Ga4Al4N7Sb (Cm)

Ga4Al4N7Sb was built from Ga4Al4N7P (Cm; itself made from GaN by substitution) by replacing P by Sb.

We optimised the atoms and lattice with plane-wave PBEsol in VASP, keeping the symmetry. For comparison we relaxed it with the machine-learned potential PET-OMat-S.

Computing times, on virtual CPUs of a shared server
Method | k-points | One run
PBEsol (VASP) | 10×6×10 | 3.1 min on 12 CPUs
SCAN (VASP) | 10×6×10 | 6.3 min on 16 CPUs
PET-OMat-S | n/a | under 1 s on 1 CPU
One run is the wall time to compute the 16-atom cell from scratch, at fixed geometry with those k-points, plus any analysis of its bands, orbitals and charges, which differs between methods.

The density of states is a broadened average over interpolated bands, and can be 20% or more from the value at the Fermi level itself.

Property | PBEsol | PET-OMat-S
Formation energy (eV/atom) | −0.667 | −0.609
Volume per atom (Å³) | 12.53 | 12.92
Bulk modulus (GPa) | n/a | 111
Density of states within 0.4 eV of E_F (states/eV per atom) | 0.09 | n/a

It has no band gap in PBEsol.

At 0 K, PET-OMat-S finds no imaginary vibration in a supercell of 32 atoms.

The crystal is monoclinic, Cm (No. 8), with a = 22.572 Å, b = 3.196 Å, c = 5.742 Å, β = 104.5°. Its sites are N 2a (0.2696, 0, 0.945), 2a (0.7685, 0, 0.418), 2a (0.9081, 0, 0.256), 2a (0.5407, 0, 0.214), 2a (0.6537, 0, 0.990), 2a (0.0454, 0, 0.698), 2a (0.1557, 0, 0.490); Al 2a (0.8528, 0, 0.448), 2a (0.7408, 0, 0.071), 2a (0.6290, 0, 0.302), 2a (0.1317, 0, 0.790); Sb 2a (0.4119, 0, 0.757); Ga 2a (0.3651, 0, 0.092), 2a (0.2459, 0, 0.581), 2a (0.5264, 0, 0.858), 2a (0.0047, 0, 0.340).